Relaxed structures: Fe5Ga

Biaxial strain was applied to Fe5Ga in the (001) plane. Positive strain is tensile. The atoms and the rest of the lattice relaxed, so that the only stress is the imposed one.

Fe5Ga (Cmmm), spin-polarized, relaxed in HSE06:
{"group": "Cmmm", "cell": {"a": 4.089, "b": 12.317, "c": 3.034}, "sites": [["Fe", "2a", 0, 0, 0], ["Fe", "4i", 0, 0.3278, 0], ["Fe", "4j", 0, 0.1624, 0.5], ["Ga", "2c", 0, 0.5, 0.5]]}

Fe5Ga (Cmmm), -1.6% biaxial strain in the (001) plane, spin-polarized, relaxed in r2SCAN:
{"group": "Cmmm", "cell": {"a": 3.917, "b": 11.712, "c": 3.141}, "sites": [["Fe", "2a", 0, 0, 0], ["Fe", "4i", 0, 0.3294, 0], ["Fe", "4j", 0, 0.1636, 0.5], ["Ga", "2c", 0, 0.5, 0.5]]}

Fe5Ga (Cmmm), -1.6% biaxial strain in the (001) plane, spin-polarized, relaxed in PBEsol:
{"group": "Cmmm", "cell": {"a": 3.848, "b": 11.517, "c": 3.038}, "sites": [["Fe", "2a", 0, 0, 0], ["Fe", "4i", 0, 0.3297, 0], ["Fe", "4j", 0, 0.1646, 0.5], ["Ga", "2c", 0, 0.5, 0.5]]}

Fe5Ga (Cmmm), -1.6% biaxial strain in the (001) plane, spin-polarized, relaxed in HSE06:
{"group": "Cmmm", "cell": {"a": 4.023, "b": 12.119, "c": 3.101}, "sites": [["Fe", "2a", 0, 0, 0], ["Fe", "4i", 0, 0.3284, 0], ["Fe", "4j", 0, 0.1626, 0.5], ["Ga", "2c", 0, 0.5, 0.5]]}

Fe5Ga (Cmmm), -0.8% biaxial strain in the (001) plane, spin-polarized, relaxed in r2SCAN:
{"group": "Cmmm", "cell": {"a": 3.949, "b": 11.807, "c": 3.103}, "sites": [["Fe", "2a", 0, 0, 0], ["Fe", "4i", 0, 0.3291, 0], ["Fe", "4j", 0, 0.1636, 0.5], ["Ga", "2c", 0, 0.5, 0.5]]}

Fe5Ga (Cmmm), -0.8% biaxial strain in the (001) plane, spin-polarized, relaxed in PBEsol:
{"group": "Cmmm", "cell": {"a": 3.879, "b": 11.61, "c": 3.0}, "sites": [["Fe", "2a", 0, 0, 0], ["Fe", "4i", 0, 0.3295, 0], ["Fe", "4j", 0, 0.1647, 0.5], ["Ga", "2c", 0, 0.5, 0.5]]}

Fe5Ga (Cmmm), -0.8% biaxial strain in the (001) plane, spin-polarized, relaxed in HSE06:
{"group": "Cmmm", "cell": {"a": 4.056, "b": 12.217, "c": 3.066}, "sites": [["Fe", "2a", 0, 0, 0], ["Fe", "4i", 0, 0.328, 0], ["Fe", "4j", 0, 0.1625, 0.5], ["Ga", "2c", 0, 0.5, 0.5]]}

Fe5Ga (Cmmm), +0.8% biaxial strain in the (001) plane, spin-polarized, relaxed in r2SCAN:
{"group": "Cmmm", "cell": {"a": 4.013, "b": 11.997, "c": 3.028}, "sites": [["Fe", "2a", 0, 0, 0], ["Fe", "4i", 0, 0.3287, 0], ["Fe", "4j", 0, 0.1636, 0.5], ["Ga", "2c", 0, 0.5, 0.5]]}

Fe5Ga (Cmmm), +0.8% biaxial strain in the (001) plane, spin-polarized, relaxed in PBEsol:
{"group": "Cmmm", "cell": {"a": 3.942, "b": 11.797, "c": 2.928}, "sites": [["Fe", "2a", 0, 0, 0], ["Fe", "4i", 0, 0.3291, 0], ["Fe", "4j", 0, 0.1649, 0.5], ["Ga", "2c", 0, 0.5, 0.5]]}

Fe5Ga (Cmmm), +0.8% biaxial strain in the (001) plane, spin-polarized, relaxed in HSE06:
{"group": "Cmmm", "cell": {"a": 4.121, "b": 12.414, "c": 3.007}, "sites": [["Fe", "2a", 0, 0, 0], ["Fe", "4i", 0, 0.3276, 0], ["Fe", "4j", 0, 0.1622, 0.5], ["Ga", "2c", 0, 0.5, 0.5]]}

Fe5Ga (Cmmm), +1.6% biaxial strain in the (001) plane, spin-polarized, relaxed in r2SCAN:
{"group": "Cmmm", "cell": {"a": 4.045, "b": 12.093, "c": 2.989}, "sites": [["Fe", "2a", 0, 0, 0], ["Fe", "4i", 0, 0.3287, 0], ["Fe", "4j", 0, 0.1636, 0.5], ["Ga", "2c", 0, 0.5, 0.5]]}

Fe5Ga (Cmmm), +1.6% biaxial strain in the (001) plane, spin-polarized, relaxed in PBEsol:
{"group": "Cmmm", "cell": {"a": 3.973, "b": 11.891, "c": 2.891}, "sites": [["Fe", "2a", 0, 0, 0], ["Fe", "4i", 0, 0.3289, 0], ["Fe", "4j", 0, 0.1651, 0.5], ["Ga", "2c", 0, 0.5, 0.5]]}

Fe5Ga (Cmmm), +1.6% biaxial strain in the (001) plane, spin-polarized, relaxed in HSE06:
{"group": "Cmmm", "cell": {"a": 4.154, "b": 12.513, "c": 2.983}, "sites": [["Fe", "2a", 0, 0, 0], ["Fe", "4i", 0, 0.3275, 0], ["Fe", "4j", 0, 0.1621, 0.5], ["Ga", "2c", 0, 0.5, 0.5]]}

Fe5Ga (Cmmm), +1.6% biaxial strain in the (001) plane, other dimensions held, spin-polarized, relaxed in r2SCAN:
{"group": "Cmmm", "cell": {"a": 4.045, "b": 12.093, "c": 3.066}, "sites": [["Fe", "2a", 0, 0, 0], ["Fe", "4i", 0, 0.3283, 0], ["Fe", "4j", 0, 0.1635, 0.5], ["Ga", "2c", 0, 0.5, 0.5]]}

Fe5Ga (Cmmm), +1.6% biaxial strain in the (001) plane, other dimensions held, spin-polarized, relaxed in PBEsol:
{"group": "Cmmm", "cell": {"a": 3.973, "b": 11.891, "c": 2.964}, "sites": [["Fe", "2a", 0, 0, 0], ["Fe", "4i", 0, 0.3291, 0], ["Fe", "4j", 0, 0.165, 0.5], ["Ga", "2c", 0, 0.5, 0.5]]}

Fe5Ga (Cmmm), +1.6% biaxial strain in the (001) plane, other dimensions held, spin-polarized, relaxed in HSE06:
{"group": "Cmmm", "cell": {"a": 4.154, "b": 12.513, "c": 3.035}, "sites": [["Fe", "2a", 0, 0, 0], ["Fe", "4i", 0, 0.3275, 0], ["Fe", "4j", 0, 0.1622, 0.5], ["Ga", "2c", 0, 0.5, 0.5]]}
